Y3ScMg4 (Im-3m)

This crystal was built from YCu (Pm-3m) by replacing 25% of the Y by Sc in an ordered pattern, then replacing Cu by Mg.

Method
The DFT code relaxed the cell in PBE, with the DFT code's soft PAW datasets, plane waves to 420 eV, Gaussian smearing of 0.1 eV. That geometry also served for r2SCAN+SOC. A copy was also relaxed with the machine-learned potential PET-OMat-S.

Computing times, on virtual CPUs of a shared Intel Xeon (Granite Rapids) server
Method | k-points | One run
PBE | 7×7×7 | 33 s on 1 CPU
r2SCAN+SOC | 7×7×7 | 4.7 min on 1 CPU
PET-OMat-S | n/a | under 1 s on 1 CPU
One run is the wall time to compute the 8-atom cell from scratch, at fixed geometry with those k-points, plus any analysis of its bands, orbitals and charges, which differs between methods.

The density of states is a broadened average over interpolated bands, and can be 20% or more from the value at the Fermi level itself.

Structure
The crystal is cubic (Im-3m). Its primitive cell in POSCAR format:
Y3ScMg4
1.0
-3.756 3.756 3.756
3.756 -3.756 3.756
3.756 3.756 -3.756
Mg Sc Y
4 1 3
Direct
0.5 0 0
0 0 0.5
0 0.5 0
0.5 0.5 0.5
0 0 0
0.5 0 0.5
0.5 0.5 0
0 0.5 0.5

Stability
At 0 K, PBE finds no imaginary vibration at the zone centre.

Properties
Property | PBE | r2SCAN+SOC | PET-OMat-S
Formation energy (eV/atom) | −0.076 | n/a | −0.079
Volume per atom (Å³) | 26.49 | n/a | 26.41
Bulk modulus (GPa) | 43 | n/a | 42
Density of states at E_F (states/eV per atom) | 1.29 | 1.17 | n/a
Shear modulus (GPa) | 22 | n/a | 22
Highest phonon at Γ (cm⁻¹) | 230 | n/a | 230

It has no band gap in PBE, and the states at the Fermi level are mainly Y d and Sc d.